Relaxed structures: WMo5Ir4Pt2

One point defect at a time was put into WMo5Ir4Pt2: Mo vacancy (site 1 of 5); W-on-Pt antisite (site 1 of 2). The perfect cell has 48 atoms. Its lattice was held, and the atoms relaxed.

WMo5Ir4Pt2 (Pmm2), relaxed in r2SCAN:
{"group": "Pmm2", "cell": {"a": 2.75, "b": 4.45, "c": 14.591}, "sites": [["Ir", "1c", 0.5, 0, 0.4433], ["Ir", "1c", 0.5, 0, 0.7755], ["Ir", "1d", 0.5, 0.5, 0.5583], ["Ir", "1d", 0.5, 0.5, 0.8901], ["Mo", "1a", 0, 0, 0.2816], ["Mo", "1a", 0, 0, 0.6101], ["Mo", "1a", 0, 0, 0.94], ["Mo", "1b", 0, 0.5, 0.0518], ["Mo", "1b", 0, 0.5, 0.3935], ["Pt", "1c", 0.5, 0, 0.1097], ["Pt", "1d", 0.5, 0.5, 0.2237], ["W", "1b", 0, 0.5, 0.7224]]}

WMo5Ir4Pt2 (Pmm2), relaxed in PBEsol:
{"group": "Pmm2", "cell": {"a": 2.738, "b": 4.43, "c": 14.507}, "sites": [["Ir", "1c", 0.5, 0, 0.4432], ["Ir", "1c", 0.5, 0, 0.7757], ["Ir", "1d", 0.5, 0.5, 0.5579], ["Ir", "1d", 0.5, 0.5, 0.8903], ["Mo", "1a", 0, 0, 0.2812], ["Mo", "1a", 0, 0, 0.6099], ["Mo", "1a", 0, 0, 0.9403], ["Mo", "1b", 0, 0.5, 0.0523], ["Mo", "1b", 0, 0.5, 0.3932], ["Pt", "1c", 0.5, 0, 0.1099], ["Pt", "1d", 0.5, 0.5, 0.2236], ["W", "1b", 0, 0.5, 0.7225]]}

WMo5Ir4Pt2 (Pmm2), relaxed in r2SCAN+D3(BJ):
{"group": "Pmm2", "cell": {"a": 2.74, "b": 4.434, "c": 14.53}, "sites": [["Ir", "1c", 0.5, 0, 0.4433], ["Ir", "1c", 0.5, 0, 0.7755], ["Ir", "1d", 0.5, 0.5, 0.5582], ["Ir", "1d", 0.5, 0.5, 0.8901], ["Mo", "1a", 0, 0, 0.2814], ["Mo", "1a", 0, 0, 0.61], ["Mo", "1a", 0, 0, 0.9402], ["Mo", "1b", 0, 0.5, 0.052], ["Mo", "1b", 0, 0.5, 0.3933], ["Pt", "1c", 0.5, 0, 0.1098], ["Pt", "1d", 0.5, 0.5, 0.2236], ["W", "1b", 0, 0.5, 0.7225]]}

A neutral Mo vacancy (site 1 of 5) in WMo5Ir4Pt2 (Pmm2), 48-atom cell, relaxed in r2SCAN:
{"group": "Fmm2", "cell": {"a": 8.9, "b": 11.0, "c": 29.183}, "sites": [["Ir", "8c", 0, 0.1231, 0.7789], ["Ir", "8c", 0, 0.1246, 0.2782], ["Ir", "8c", 0, 0.1251, 0.1125], ["Ir", "8c", 0, 0.1252, 0.6124], ["Ir", "16e", 0.2495, 0.1243, 0.7209], ["Ir", "16e", 0.2495, 0.1253, 0.0547], ["Mo", "4a", 0, 0, 0.0298], ["Mo", "4a", 0, 0, 0.1945], ["Mo", "4a", 0, 0, 0.5304], ["Mo", "4a", 0, 0, 0.6949], ["Mo", "4a", 0, 0, 0.8598], ["Mo", "8b", 0.25, 0.25, 0.3036], ["Mo", "8b", 0.25, 0.25, 0.4734], ["Mo", "8c", 0, 0.2459, 0.359], ["Mo", "8c", 0, 0.2488, 0.5293], ["Mo", "8c", 0, 0.2488, 0.1959], ["Mo", "8d", 0.2473, 0, 0.3051], ["Mo", "8d", 0.2479, 0, 0.4731], ["Pt", "8c", 0, 0.1246, 0.445], ["Pt", "8c", 0, 0.1247, 0.9455], ["Pt", "16e", 0.2493, 0.1254, 0.8876], ["W", "8b", 0.25, 0.25, 0.139], ["W", "8d", 0.2497, 0, 0.6384]]}

A neutral Mo vacancy (site 1 of 5) in WMo5Ir4Pt2 (Pmm2), 48-atom cell, relaxed in PBEsol:
{"group": "Fmm2", "cell": {"a": 8.86, "b": 10.953, "c": 29.015}, "sites": [["Ir", "8c", 0, 0.1231, 0.779], ["Ir", "8c", 0, 0.125, 0.2781], ["Ir", "8c", 0, 0.1251, 0.6123], ["Ir", "8c", 0, 0.1251, 0.1123], ["Ir", "16e", 0.2495, 0.1243, 0.7211], ["Ir", "16e", 0.2496, 0.1252, 0.0546], ["Mo", "4a", 0, 0, 0.0296], ["Mo", "4a", 0, 0, 0.1946], ["Mo", "4a", 0, 0, 0.5301], ["Mo", "4a", 0, 0, 0.695], ["Mo", "4a", 0, 0, 0.86], ["Mo", "8b", 0.25, 0.25, 0.3037], ["Mo", "8b", 0.25, 0.25, 0.4731], ["Mo", "8c", 0, 0.2459, 0.3593], ["Mo", "8c", 0, 0.2488, 0.5292], ["Mo", "8c", 0, 0.2489, 0.196], ["Mo", "8d", 0.2464, 0, 0.3053], ["Mo", "8d", 0.2479, 0, 0.4729], ["Pt", "8c", 0, 0.1246, 0.4449], ["Pt", "8c", 0, 0.1247, 0.9455], ["Pt", "16e", 0.2489, 0.1255, 0.8876], ["W", "8b", 0.25, 0.25, 0.139], ["W", "8d", 0.2499, 0, 0.6384]]}

A neutral Mo vacancy (site 1 of 5) in WMo5Ir4Pt2 (Pmm2), 48-atom cell, relaxed in r2SCAN+D3(BJ):
{"group": "Fmm2", "cell": {"a": 8.868, "b": 10.958, "c": 29.06}, "sites": [["Ir", "8c", 0, 0.1231, 0.7789], ["Ir", "8c", 0, 0.1246, 0.2783], ["Ir", "8c", 0, 0.1251, 0.1124], ["Ir", "8c", 0, 0.1251, 0.6123], ["Ir", "16e", 0.2495, 0.1253, 0.0546], ["Ir", "16e", 0.2495, 0.1243, 0.721], ["Mo", "4a", 0, 0, 0.0297], ["Mo", "4a", 0, 0, 0.1945], ["Mo", "4a", 0, 0, 0.5302], ["Mo", "4a", 0, 0, 0.6949], ["Mo", "4a", 0, 0, 0.8598], ["Mo", "8b", 0.25, 0.25, 0.3037], ["Mo", "8b", 0.25, 0.25, 0.4733], ["Mo", "8c", 0, 0.2457, 0.3591], ["Mo", "8c", 0, 0.2488, 0.5292], ["Mo", "8c", 0, 0.2489, 0.196], ["Mo", "8d", 0.2469, 0, 0.3053], ["Mo", "8d", 0.2479, 0, 0.473], ["Pt", "8c", 0, 0.1245, 0.4449], ["Pt", "8c", 0, 0.1247, 0.9454], ["Pt", "16e", 0.2496, 0.1252, 0.8876], ["W", "8b", 0.25, 0.25, 0.139], ["W", "8d", 0.2498, 0, 0.6384]]}

A neutral W-on-Pt antisite (site 1 of 2) in WMo5Ir4Pt2 (Pmm2), 48-atom cell, relaxed in r2SCAN:
{"group": "Fmm2", "cell": {"a": 8.9, "b": 11.0, "c": 29.183}, "sites": [["Ir", "4a", 0, 0, 0.2374], ["Ir", "4a", 0, 0, 0.4035], ["Ir", "4a", 0, 0, 0.7377], ["Ir", "4a", 0, 0, 0.9032], ["Ir", "8b", 0.25, 0.25, 0.1802], ["Ir", "8b", 0.25, 0.25, 0.3456], ["Ir", "8c", 0, 0.2498, 0.2377], ["Ir", "8c", 0, 0.2498, 0.4034], ["Ir", "8d", 0.2485, 0, 0.1801], ["Ir", "8d", 0.2498, 0, 0.3456], ["Mo", "8c", 0, 0.1217, 0.6548], ["Mo", "8c", 0, 0.1244, 0.1543], ["Mo", "8c", 0, 0.1251, 0.3199], ["Mo", "8c", 0, 0.1252, 0.8203], ["Mo", "8c", 0, 0.1253, 0.4848], ["Mo", "8c", 0, 0.1259, 0.9844], ["Mo", "16e", 0.2498, 0.1244, 0.9282], ["Mo", "16e", 0.2498, 0.1205, 0.599], ["Pt", "4a", 0, 0, 0.07], ["Pt", "8b", 0.25, 0.25, 0.0126], ["Pt", "8c", 0, 0.2484, 0.0686], ["Pt", "8d", 0.2496, 0, 0.0126], ["W", "4a", 0, 0, 0.5744], ["W", "16e", 0.25, 0.1251, 0.7637]]}

A neutral W-on-Pt antisite (site 1 of 2) in WMo5Ir4Pt2 (Pmm2), 48-atom cell, relaxed in PBEsol:
{"group": "Fmm2", "cell": {"a": 8.86, "b": 10.953, "c": 29.015}, "sites": [["Ir", "4a", 0, 0, 0.2373], ["Ir", "4a", 0, 0, 0.4035], ["Ir", "4a", 0, 0, 0.7375], ["Ir", "4a", 0, 0, 0.9032], ["Ir", "8b", 0.25, 0.25, 0.1801], ["Ir", "8b", 0.25, 0.25, 0.3458], ["Ir", "8c", 0, 0.2497, 0.2375], ["Ir", "8c", 0, 0.2498, 0.4035], ["Ir", "8d", 0.2485, 0, 0.1799], ["Ir", "8d", 0.2498, 0, 0.3459], ["Mo", "8c", 0, 0.1223, 0.6546], ["Mo", "8c", 0, 0.1248, 0.1542], ["Mo", "8c", 0, 0.125, 0.4851], ["Mo", "8c", 0, 0.1251, 0.32], ["Mo", "8c", 0, 0.1252, 0.8204], ["Mo", "8c", 0, 0.1257, 0.9846], ["Mo", "16e", 0.2498, 0.1213, 0.5988], ["Mo", "16e", 0.2498, 0.1245, 0.9284], ["Pt", "4a", 0, 0, 0.0701], ["Pt", "8b", 0.25, 0.25, 0.0127], ["Pt", "8c", 0, 0.2482, 0.0687], ["Pt", "8d", 0.2493, 0, 0.0127], ["W", "4a", 0, 0, 0.5737], ["W", "16e", 0.2499, 0.1251, 0.7637]]}

A neutral W-on-Pt antisite (site 1 of 2) in WMo5Ir4Pt2 (Pmm2), 48-atom cell, relaxed in r2SCAN+D3(BJ):
{"group": "Fmm2", "cell": {"a": 8.868, "b": 10.958, "c": 29.06}, "sites": [["Ir", "4a", 0, 0, 0.2374], ["Ir", "4a", 0, 0, 0.4035], ["Ir", "4a", 0, 0, 0.7377], ["Ir", "4a", 0, 0, 0.9032], ["Ir", "8b", 0.25, 0.25, 0.1802], ["Ir", "8b", 0.25, 0.25, 0.3457], ["Ir", "8c", 0, 0.2498, 0.4034], ["Ir", "8c", 0, 0.2498, 0.2376], ["Ir", "8d", 0.2485, 0, 0.1801], ["Ir", "8d", 0.2498, 0, 0.3457], ["Mo", "8c", 0, 0.1219, 0.6547], ["Mo", "8c", 0, 0.1246, 0.1542], ["Mo", "8c", 0, 0.1251, 0.32], ["Mo", "8c", 0, 0.1252, 0.8203], ["Mo", "8c", 0, 0.1252, 0.4849], ["Mo", "8c", 0, 0.1258, 0.9844], ["Mo", "16e", 0.2498, 0.1245, 0.9283], ["Mo", "16e", 0.2498, 0.1207, 0.5989], ["Pt", "4a", 0, 0, 0.07], ["Pt", "8b", 0.25, 0.25, 0.0127], ["Pt", "8c", 0, 0.2484, 0.0686], ["Pt", "8d", 0.2495, 0, 0.0127], ["W", "4a", 0, 0, 0.5741], ["W", "16e", 0.25, 0.1251, 0.7637]]}
